Relaxed structures: Ag2CuPS4

The Cu and Ag atoms of Ag2CuPS4 were arranged in different patterns on the sites that they share. All patterns used one cell of 16 atoms with 6 of these sites, and the atoms and the lattice relaxed.

Ag2CuPS4 (C2), relaxed in HSE06 (VASP):
{"group": "C2", "cell": {"a": 7.995, "b": 10.129, "c": 5.654, "beta": 134.98}, "sites": [["Ag", "2a", 0, 0, 0], ["Ag", "2b", 0, 0.75, 0.5], ["Cu", "2a", 0, 0.5001, 0], ["P", "2b", 0, 0.25, 0.5], ["S", "4c", 0.192, 0.3674, 0.9175], ["S", "4c", 0.2254, 0.1326, 0.5333]]}

Ag2CuPS4 (C2), relaxed in PBEsol (Quantum ESPRESSO):
{"group": "C2", "cell": {"a": 7.832, "b": 10.038, "c": 5.539, "beta": 134.99}, "sites": [["Ag", "2a", 0, 0, 0], ["Ag", "2b", 0, 0.25, 0.5], ["Cu", "2a", 0, 0.4999, 0], ["P", "2b", 0, 0.75, 0.5], ["S", "4c", 0.1986, 0.6301, 0.9318], ["S", "4c", 0.2332, 0.87, 0.5346]]}

Ag2CuPS4 (C2), relaxed in r2SCAN (VASP):
{"group": "C2", "cell": {"a": 7.972, "b": 10.001, "c": 5.636, "beta": 134.99}, "sites": [["Ag", "2a", 0, 0.0001, 0], ["Ag", "2b", 0, 0.25, 0.5], ["Cu", "2a", 0, 0.4998, 0], ["P", "2b", 0, 0.75, 0.5], ["S", "4c", 0.1926, 0.631, 0.463], ["S", "4c", 0.2294, 0.869, 0.9221]]}

Ag2CuPS4 (Fmm2), relaxed in HSE06 (VASP):
{"group": "Fmm2", "cell": {"a": 7.497, "b": 7.502, "c": 11.611}, "sites": [["Ag", "8b", 0.25, 0.25, 0.0001], ["Cu", "4a", 0, 0, 0.2497], ["P", "4a", 0, 0, 0.7501], ["S", "8c", 0, 0.2245, 0.8518], ["S", "8d", 0.2245, 0, 0.6482]]}

Ag2CuPS4 (Fmm2), relaxed in PBEsol (Quantum ESPRESSO):
{"group": "Fmm2", "cell": {"a": 7.322, "b": 7.327, "c": 11.509}, "sites": [["Ag", "8b", 0.25, 0.25, 0.0001], ["Cu", "4a", 0, 0, 0.7498], ["P", "4a", 0, 0, 0.2501], ["S", "8c", 0, 0.2327, 0.3542], ["S", "8d", 0.2328, 0, 0.1458]]}

Ag2CuPS4 (Fmm2), relaxed in r2SCAN (VASP):
{"group": "Fmm2", "cell": {"a": 7.381, "b": 7.386, "c": 11.697}, "sites": [["Ag", "8b", 0.25, 0.25, 0.0001], ["Cu", "4a", 0, 0, 0.7497], ["P", "4a", 0, 0, 0.2501], ["S", "8c", 0, 0.229, 0.3521], ["S", "8d", 0.2291, 0, 0.1479]]}

Ag2CuPS4 (Ama2), relaxed in PBEsol (Quantum ESPRESSO):
{"group": "Ama2", "cell": {"a": 7.749, "b": 7.879, "c": 10.058}, "sites": [["Ag", "4a", 0, 0, 0.9857], ["Ag", "4b", 0.25, 0.2168, 0.7537], ["Cu", "4a", 0, 0, 0.5082], ["P", "4b", 0.25, 0.2327, 0.2494], ["S", "4b", 0.25, 0.0158, 0.1392], ["S", "4b", 0.25, 0.4493, 0.1216], ["S", "8c", 0.0329, 0.2296, 0.3711]]}

Ag2CuPS4 (Ama2), relaxed in r2SCAN (VASP):
{"group": "Ama2", "cell": {"a": 7.864, "b": 8.019, "c": 10.046}, "sites": [["Ag", "4a", 0, 0, 0.9821], ["Ag", "4b", 0.25, 0.216, 0.7536], ["Cu", "4a", 0, 0, 0.51], ["P", "4b", 0.25, 0.2303, 0.2498], ["S", "4b", 0.25, 0.0196, 0.1392], ["S", "4b", 0.25, 0.4429, 0.1241], ["S", "8c", 0.0373, 0.2281, 0.3706]]}

Ag2CuPS4 (Aem2), relaxed in PBEsol (Quantum ESPRESSO):
{"group": "Aem2", "cell": {"a": 7.852, "b": 7.734, "c": 10.143}, "sites": [["Ag", "4b", 0.5, 0, 0.0084], ["Ag", "4c", 0.2424, 0.25, 0.7508], ["Cu", "4a", 0, 0, 0.4956], ["P", "4c", 0.2399, 0.25, 0.2498], ["S", "4c", 0.0332, 0.25, 0.3819], ["S", "4c", 0.4635, 0.25, 0.3554], ["S", "8d", 0.2295, 0.0328, 0.1291]]}

Ag2CuPS4 (Aem2), relaxed in r2SCAN (VASP):
{"group": "Aem2", "cell": {"a": 8.009, "b": 7.846, "c": 10.118}, "sites": [["Ag", "4b", 0.5, 0, 0.0103], ["Ag", "4c", 0.2428, 0.25, 0.7507], ["Cu", "4a", 0, 0, 0.4955], ["P", "4c", 0.2388, 0.25, 0.2497], ["S", "4c", 0.0377, 0.25, 0.3811], ["S", "4c", 0.4576, 0.25, 0.3531], ["S", "8d", 0.2281, 0.037, 0.1298]]}
